Relaxed structures: Mo3Si

The amount of Pd in Mo3Si was varied, by putting it in place of one Si atom in cells of 32 and 16 atoms. In each cell the atoms and the lattice relaxed.

Mo3Si (Pm-3n), relaxed in HSEsol (our DFT code):
{"group": "Pm-3n", "cell": {"a": 4.835}, "sites": [["Mo", "6c", 0, 0.5, 0.25], ["Si", "2a", 0, 0, 0]]}

Pd substituting for Si in Mo3Si (Pm-3n), 12.5% Pd, relaxed in r2SCAN (our DFT code):
{"group": "Im-3", "cell": {"a": 9.791}, "sites": [["Mo", "24g", 0, 0.1263, 0.253], ["Mo", "24g", 0, 0.3749, 0.2499], ["Pd", "2a", 0, 0, 0], ["Si", "6b", 0, 0, 0.5], ["Si", "8c", 0.25, 0.25, 0.25]]}

Pd substituting for Si in Mo3Si (Pm-3n), 12.5% Pd, relaxed in PBEsol (our DFT code):
{"group": "Im-3", "cell": {"a": 9.743}, "sites": [["Mo", "24g", 0, 0.1262, 0.2527], ["Mo", "24g", 0, 0.3749, 0.2498], ["Pd", "2a", 0, 0, 0], ["Si", "6b", 0, 0, 0.5], ["Si", "8c", 0.25, 0.25, 0.25]]}

Pd substituting for Si in Mo3Si (Pm-3n), 12.5% Pd, relaxed in r2SCAN+SOC (our DFT code):
{"group": "Im-3", "cell": {"a": 9.792}, "sites": [["Mo", "24g", 0, 0.1263, 0.253], ["Mo", "24g", 0, 0.3748, 0.2498], ["Pd", "2a", 0, 0, 0], ["Si", "6b", 0, 0, 0.5], ["Si", "8c", 0.25, 0.25, 0.25]]}

Pd substituting for Si in Mo3Si (Pm-3n), 12.5% Pd, relaxed in HSEsol (our DFT code):
{"group": "Im-3", "cell": {"a": 9.689}, "sites": [["Mo", "24g", 0, 0.1263, 0.2527], ["Mo", "24g", 0, 0.3749, 0.25], ["Pd", "2a", 0, 0, 0], ["Si", "6b", 0, 0, 0.5], ["Si", "8c", 0.25, 0.25, 0.25]]}

Pd substituting for Si in Mo3Si (Pm-3n), 12.5% Pd, relaxed in HSE06 (our DFT code):
{"group": "Im-3", "cell": {"a": 9.743}, "sites": [["Mo", "24g", 0, 0.1264, 0.2528], ["Mo", "24g", 0, 0.3749, 0.25], ["Pd", "2a", 0, 0, 0], ["Si", "6b", 0, 0, 0.5], ["Si", "8c", 0.25, 0.25, 0.25]]}

Pd substituting for Si in Mo3Si (Pm-3n), 25% Pd, relaxed in r2SCAN (our DFT code):
{"group": "Fm-3", "cell": {"a": 9.815}, "sites": [["Mo", "48h", 0, 0.1263, 0.2521], ["Pd", "4a", 0, 0, 0], ["Si", "4b", 0, 0, 0.5], ["Si", "8c", 0.25, 0.25, 0.25]]}

Pd substituting for Si in Mo3Si (Pm-3n), 25% Pd, relaxed in PBEsol (our DFT code):
{"group": "Fm-3", "cell": {"a": 9.766}, "sites": [["Mo", "48h", 0, 0.1262, 0.2519], ["Pd", "4a", 0, 0, 0], ["Si", "4b", 0, 0, 0.5], ["Si", "8c", 0.25, 0.25, 0.25]]}

Pd substituting for Si in Mo3Si (Pm-3n), 25% Pd, relaxed in LDA (GPAW):
{"group": "Fm-3", "cell": {"a": 9.698}, "sites": [["Mo", "48h", 0, 0.1262, 0.2518], ["Pd", "4a", 0, 0, 0], ["Si", "4b", 0, 0, 0.5], ["Si", "8c", 0.25, 0.25, 0.25]]}

Pd substituting for Si in Mo3Si (Pm-3n), 25% Pd, relaxed in r2SCAN+SOC (our DFT code):
{"group": "Fm-3", "cell": {"a": 9.816}, "sites": [["Mo", "48h", 0, 0.1263, 0.2521], ["Pd", "4a", 0, 0, 0], ["Si", "4b", 0, 0, 0.5], ["Si", "8c", 0.25, 0.25, 0.25]]}

Pd substituting for Si in Mo3Si (Pm-3n), 25% Pd, relaxed in HSEsol (our DFT code):
{"group": "Fm-3", "cell": {"a": 9.711}, "sites": [["Mo", "48h", 0, 0.1265, 0.2518], ["Pd", "4a", 0, 0, 0], ["Si", "4b", 0, 0, 0.5], ["Si", "8c", 0.25, 0.25, 0.25]]}

Pd substituting for Si in Mo3Si (Pm-3n), 25% Pd, relaxed in HSE06 (our DFT code):
{"group": "Fm-3", "cell": {"a": 9.766}, "sites": [["Mo", "48h", 0, 0.1266, 0.2519], ["Pd", "4a", 0, 0, 0], ["Si", "4b", 0, 0, 0.5], ["Si", "8c", 0.25, 0.25, 0.25]]}
